Relaxed structures: Bi5Sb3

In Bi5Sb3, one Sb atom in 12 was replaced by As or Pb. All runs used one cell of 32 atoms, in which the atoms and the lattice relaxed.

Bi5Sb3 (R3m), relaxed in PBE+D3(BJ) (VASP):
{"group": "R3m", "cell": {"a": 8.921, "c": 11.5}, "sites": [["Bi", "3a", 0, 0, 0.2646], ["Bi", "3a", 0, 0, 0.7385], ["Bi", "9b", 0.1683, 0.3366, 0.5969], ["Sb", "9b", 0.1669, 0.3338, 0.0687]]}

As substituting for Sb in Bi5Sb3 (R3m), 1 in 12, relaxed in r2SCAN (our DFT code):
32
Lattice="-0.002 -10.2779 4.0506 -8.8999 -5.1407 -4.0506 8.9017 -5.1394 -4.0566" pbc="T T T"
Bi 2.205 -6.413 -4.851
Bi 0.009 -18.008 -4.84
Bi -2.252 -14.119 -4.836
Bi 2.247 -14.132 -4.84
Bi -4.566 -10.367 -4.795
Bi -0.022 -10.288 -4.839
Bi 4.472 -10.317 -4.849
Bi -6.695 -6.414 -4.83
Bi -2.219 -6.422 -4.848
Bi 6.72 -6.424 -4.849
Sb -2.26 -11.565 -3.282
Sb 2.227 -11.574 -3.3
Sb -0.006 -7.712 -3.299
Bi -0.004 -15.416 -3.211
Bi -4.461 -7.737 -3.22
Bi 4.464 -7.717 -3.241
Bi -0.001 -12.854 -0.797
Bi -4.463 -12.842 -0.78
Bi 4.446 -12.824 -0.789
Bi -2.246 -8.982 -0.78
Bi 2.243 -8.849 -0.745
Bi 0.108 -5.202 -0.739
As 2.224 -6.424 0.689
Sb -6.677 -14.138 0.784
Sb -2.234 -14.129 0.753
Sb 2.223 -14.125 0.752
Sb 6.684 -14.129 0.751
Sb -4.448 -10.277 0.784
Bi 0.017 -10.256 0.83
Sb 4.432 -10.247 0.768
Sb -2.193 -6.428 0.772
Sb 0.019 -2.596 0.772

As substituting for Sb in Bi5Sb3 (R3m), 1 in 12, relaxed in LDA (our DFT code):
32
Lattice="-0.0022 -10.1793 3.7895 -8.8145 -5.0916 -3.7895 8.8139 -5.0887 -3.792" pbc="T T T"
Bi 0.013 -17.833 -4.593
Bi -2.231 -13.983 -4.583
Bi 2.226 -14.001 -4.593
Bi -0.016 -10.189 -4.574
Bi 4.418 -10.219 -4.589
Bi -6.634 -6.352 -4.581
Bi -2.193 -6.351 -4.589
Bi 6.651 -6.352 -4.589
Bi 2.181 -6.349 -4.591
Bi -4.524 -10.272 -4.525
Bi -0.002 -15.27 -2.972
Sb 2.199 -11.467 -3.022
Sb -2.227 -11.449 -3.011
Bi -4.411 -7.658 -2.982
Sb -0.008 -7.643 -3.021
Bi 4.419 -7.642 -2.993
Bi -4.429 -12.714 -0.79
Bi -0.007 -12.74 -0.8
Bi 4.406 -12.707 -0.784
Bi -2.227 -8.894 -0.791
Bi 2.223 -8.761 -0.736
Bi 0.107 -5.152 -0.725
As 2.198 -6.359 0.733
Sb -6.61 -13.998 0.789
Sb -2.225 -13.987 0.768
Sb 2.204 -13.986 0.768
Sb 6.62 -13.986 0.767
Sb -4.408 -10.183 0.789
Bi 0.016 -10.166 0.808
Sb 4.391 -10.162 0.778
Sb -2.177 -6.36 0.78
Sb 0.011 -2.57 0.78

As substituting for Sb in Bi5Sb3 (R3m), 1 in 12, relaxed in PBE+D3(BJ) (CP2K):
32
Lattice="-0.0017 -10.2797 3.8756 -8.9017 -5.1413 -3.8756 8.9015 -5.1393 -3.878" pbc="T T T"
Bi 0.015 -18.004 -4.687
Bi -2.25 -14.122 -4.676
Bi 2.245 -14.143 -4.687
Bi -0.015 -10.289 -4.672
Bi 4.462 -10.316 -4.682
Bi -6.696 -6.416 -4.673
Bi -2.217 -6.416 -4.682
Bi 2.206 -6.414 -4.684
Bi 6.714 -6.417 -4.682
Bi -4.569 -10.37 -4.615
Sb -2.249 -11.563 -3.09
Sb 2.222 -11.58 -3.102
Bi -4.456 -7.732 -3.058
Sb -0.008 -7.717 -3.102
Bi 4.462 -7.717 -3.071
Bi -0.002 -15.42 -3.05
Bi -0.005 -12.862 -0.807
Bi -4.472 -12.839 -0.802
Bi 4.45 -12.833 -0.796
Bi -2.245 -8.983 -0.797
Bi 2.243 -8.848 -0.74
Bi 0.109 -5.203 -0.733
Sb -6.675 -14.137 0.795
Sb -2.244 -14.126 0.775
Sb 2.226 -14.125 0.773
Sb 6.686 -14.125 0.774
Sb -4.45 -10.282 0.795
Bi 0.015 -10.265 0.818
Sb 4.436 -10.261 0.785
Sb -2.2 -6.424 0.787
As 2.22 -6.422 0.752
Sb 0.012 -2.593 0.787

Pb substituting for Sb in Bi5Sb3 (R3m), 1 in 12, relaxed in r2SCAN (our DFT code):
32
Lattice="-0.0075 -10.2734 4.0974 -8.8933 -5.1432 -4.0974 8.9028 -5.14 -4.1258" pbc="T T T"
Bi -0.01 -18.024 -4.897
Bi -2.248 -14.118 -4.914
Bi 2.253 -14.104 -4.897
Bi -4.447 -10.313 -4.918
Bi 0.018 -10.283 -4.905
Bi 4.43 -10.312 -4.921
Bi -6.694 -6.42 -4.896
Bi -2.197 -6.398 -4.901
Bi 2.2 -6.409 -4.897
Bi 6.695 -6.389 -4.921
Sb -2.223 -11.555 -3.373
Bi 0.004 -15.419 -3.288
Sb 2.231 -11.543 -3.322
Bi -4.436 -7.733 -3.302
Sb 0.002 -7.714 -3.35
Bi 4.46 -7.714 -3.298
Bi -0.016 -12.88 -0.804
Bi 4.456 -12.856 -0.808
Bi -4.449 -12.848 -0.768
Bi -2.245 -8.975 -0.799
Bi 2.25 -8.974 -0.821
Bi -0.013 -5.131 -0.795
Sb 2.224 -14.126 0.748
Sb 4.437 -10.279 0.724
Sb -2.226 -6.412 0.743
Sb -0.011 -2.575 0.743
Sb -6.676 -14.142 0.772
Sb -2.199 -14.147 0.793
Sb 6.654 -14.142 0.775
Sb -4.442 -10.272 0.772
Bi 0.021 -10.274 0.796
Pb 2.229 -6.426 0.916

Pb substituting for Sb in Bi5Sb3 (R3m), 1 in 12, relaxed in LDA (our DFT code):
32
Lattice="-0.0089 -10.1868 3.7906 -8.8176 -5.101 -3.7906 8.8329 -5.0997 -3.8275" pbc="T T T"
Bi -0.036 -17.889 -4.603
Bi -2.227 -14.002 -4.613
Bi 2.235 -13.956 -4.603
Bi -4.422 -10.238 -4.617
Bi 0.014 -10.195 -4.609
Bi 4.398 -10.234 -4.636
Bi -6.637 -6.366 -4.594
Bi 2.188 -6.359 -4.615
Bi -2.176 -6.343 -4.611
Bi 6.648 -6.336 -4.636
Sb -2.198 -11.461 -3.051
Bi 0.016 -15.297 -3.014
Sb 2.212 -11.427 -2.999
Bi -4.39 -7.671 -3.006
Sb 0.01 -7.653 -3.04
Bi 4.433 -7.655 -3.02
Bi -4.391 -12.752 -0.772
Bi -0.017 -12.774 -0.82
Bi 4.414 -12.745 -0.818
Bi -2.228 -8.9 -0.804
Bi 2.234 -8.882 -0.826
Bi -0.001 -5.095 -0.796
Sb 4.404 -10.196 0.74
Sb -6.616 -14.019 0.771
Sb -2.173 -14.033 0.812
Sb 2.21 -14.013 0.75
Sb 6.58 -14.033 0.791
Sb -4.407 -10.193 0.771
Bi 0.026 -10.193 0.785
Sb -2.199 -6.361 0.762
Sb -0.004 -2.559 0.762
Pb 2.205 -6.369 0.916

Pb substituting for Sb in Bi5Sb3 (R3m), 1 in 12, relaxed in PBE+D3(BJ) (VASP):
32
Lattice="-0.0191 -10.2771 3.7994 -8.8907 -5.155 -3.7994 8.9364 -5.1594 -3.8949" pbc="T T T"
Bi -0.048 -18.073 -4.675
Bi -2.238 -14.14 -4.666
Bi 2.263 -14.07 -4.675
Bi -4.47 -10.348 -4.671
Bi 0.017 -10.296 -4.669
Bi 4.44 -10.343 -4.717
Bi -2.189 -6.4 -4.662
Bi 2.221 -6.427 -4.674
Bi 6.722 -6.389 -4.717
Bi -6.692 -6.43 -4.621
Bi 0.053 -15.462 -3.063
Sb -2.202 -11.58 -3.084
Bi 4.516 -7.751 -3.078
Sb 0.032 -7.74 -3.078
Sb 2.259 -11.539 -3.032
Bi -4.396 -7.768 -3.031
Pb -6.651 -11.592 -2.863
Bi -0.026 -12.897 -0.862
Bi 4.452 -12.86 -0.87
Bi 2.253 -8.948 -0.871
Bi -4.43 -12.874 -0.78
Bi -2.251 -8.983 -0.821
Bi -0.011 -5.137 -0.818
Sb 2.245 -14.151 0.721
Sb 4.454 -10.296 0.716
Sb -6.674 -14.155 0.775
Sb -2.164 -14.182 0.823
Sb 6.649 -14.18 0.768
Sb -4.443 -10.291 0.775
Bi 0.056 -10.302 0.768
Sb -2.214 -6.427 0.768
Sb 0.004 -2.585 0.768
